Sr9Mg2Gd2Si10 (C2/m)

The starting structure is that of Sr11Mg2Si10 (C2/m), with the Sr on one of its sites replaced by Gd.

VASP relaxed the atoms and the lattice in PBE+U, with PBE PAW potentials (Mg, Si, Sr_sv, Gd), a 520 eV cutoff, Gaussian smearing of 0.1 eV, U = 6 eV on Gd f and 6×6×6 k-points along the computed cell's own vectors. The spins are collinear and spin–orbit coupling is left out, so no moment has an orbital part. An atom's moment is the part within a sphere round it, so the atoms' moments needn't add up to the cell's.

Computing times, on virtual CPUs of a shared Intel Xeon server
Method | k-points | Work | Runs | Total CPU time
PBE+U (VASP) | 6×6×6 | 1 cell of 23 atoms, relaxed | 2 | 77 h
A total includes any relaxation, mostly from another method's geometry, and further runs for band edges, spin states, other properties or references, whose cells and meshes can differ.

The PBE+U formation energy is against the pure elements, each relaxed by the same method, and has no fitted corrections. In a test on known compounds, such values lay typically 0.05 eV per atom from measured enthalpies, and over 0.18 in one case of ten. It doesn't show whether the crystal is stable against other compounds.

The crystal is monoclinic, C2/m (No. 12), with a = 19.282 Å, b = 4.692 Å, c = 14.787 Å, β = 112.6°. These and the sites are of the conventional cell, and the computed one has 23 atoms.

Element | Site | Position | Spin moment in PBE+U (μB)
Mg | 4i | 0.7812, 0, 0.0860 | 0.00
Si | 4i | 0.1721, 0, 0.5815 | 0.00
Si | 4i | 0.5988, 0, 0.2328 | −0.03
Si | 4i | 0.7332, 0, 0.2501 | 0.00
Si | 4i | 0.0460, 0, 0.5874 | −0.01
Si | 4i | 0.3626, 0, 0.0748 | −0.03
Sr | 4i | 0.2006, 0, 0.3756 | 0.01
Sr | 4i | 0.3534, 0, 0.2822 | 0.02
Sr | 4i | 0.4281, 0, 0.5582 | 0.02
Sr | 4i | 0.1513, 0, 0.1004 | 0.02
Sr | 2b | 0, 1/2, 0 | 0.06
Gd | 4i | 0.0198, 0, 0.8040 | 7.06

Property | Method and value
Net spin moment of the 23-atom cell | PBE+U gives 16.10 μB
Formation energy | PBE+U gives −0.409 eV/atom
Volume | PBE+U gives 26.85 Å³ per atom

In PBE+U the state given has parallel spins, and no gap or one of under 0.1 eV. Its spins started with sizes of 7 μB on Gd. The crystal was relaxed from a start with parallel spins. No other order was tried, so the true one is left open. The relaxation kept the symmetry of the atoms and their starting spins. Any distortions of under 0.02 Å were then averaged out.